Relaxed structures: SnSi5

In SnSi5, every Sn atom was replaced by C, Ge or Pb. Each began in the structure of SnSi5, and the atoms and the lattice relaxed within its symmetry.

CSi5 (C2/m), relaxed in PBEsol (VASP):
{"group": "C2/m", "cell": {"a": 15.703, "b": 3.555, "c": 7.252, "beta": 103.12}, "sites": [["C", "4i", 0.2077, 0.5, 0.2335], ["Si", "4i", 0.0423, 0, 0.3902], ["Si", "4i", 0.0495, 0, 0.9053], ["Si", "4i", 0.1384, 0.5, 0.4208], ["Si", "4i", 0.144, 0.5, 0.9741], ["Si", "4i", 0.227, 0.5, 0.7366]]}

GeSi5 (C2/m), held on the lattice of SnSi5, relaxed in PBEsol (VASP):
{"group": "C2/m", "cell": {"a": 17.355, "b": 3.964, "c": 7.933, "beta": 103.2}, "sites": [["Ge", "4i", 0.2087, 0.5, 0.2291], ["Si", "4i", 0.0409, 0, 0.895], ["Si", "4i", 0.0415, 0, 0.3962], ["Si", "4i", 0.1232, 0.5, 0.9343], ["Si", "4i", 0.1236, 0.5, 0.4392], ["Si", "4i", 0.2057, 0.5, 0.7281]]}
